Computed properties of HgAu2N (P4/mmm)

This crystal was modelled from AgCu2N (P4/mmm; itself made from Cu3N by substitution) by replacing Cu by Li, then replacing Li by Au, then replacing Ag by Na, then replacing Na by Hg.

PBEsol: plane-wave DFT (VASP), gave the structure
r2SCAN: meta-GGA DFT (VASP), at the PBEsol geometry

Computing times, on virtual CPUs of a shared server
Method | k-points | One run
PBEsol (VASP) | 9×9×8 | 54 s on 1 CPU
r2SCAN (VASP) | 9×9×8 | 3.2 min on 1 CPU
One run is the wall time to compute the 4-atom cell from scratch, at fixed geometry with those k-points, plus any analysis of its bands, orbitals and charges, which differs between methods.

A machine-learned potential finds that this structure, once disturbed, distorts and gains at least 166 meV per atom. The density of states is a broadened average over interpolated bands, and can be 20% or more from the value at the Fermi level itself. The Fermi velocity is from interpolated bands, which at times puts it 10 to 20% too low.

The crystal is tetragonal (P4/mmm). Its primitive cell in JSON:
{"lattice_angstrom": [[-4.1766, 0.0, 0.0], [0.0, -4.1766, 0.0], [0.0, 0.0, 5.0371]], "species": ["N", "Au", "Au", "Hg"], "fractional": [[0.0, 0.0, 0.0], [0.0, 0.5, 0.0], [0.5, 0.0, 0.0], [0.0, 0.0, 0.5]]}

Property | PBEsol | r2SCAN
Formation energy (eV/atom) | 0.840 | n/a
Volume per atom (Å³) | 21.97 | n/a
Density of states at E_F (states/eV per atom) | 0.21 | 0.20
Highest phonon at Γ (cm⁻¹) | 497 | n/a
Mean Fermi velocity (10⁵ m/s) | 5.9 | 6.4

It has no band gap in PBEsol. The machine-learned potential MACE-MPA-0 has no result, as its cell changes shape by over a third as it relaxes.

At 0 K, PBEsol finds it unstable, with imaginary vibration at the zone centre (down to 82i cm⁻¹). In PBEsol it is unstable against its elements.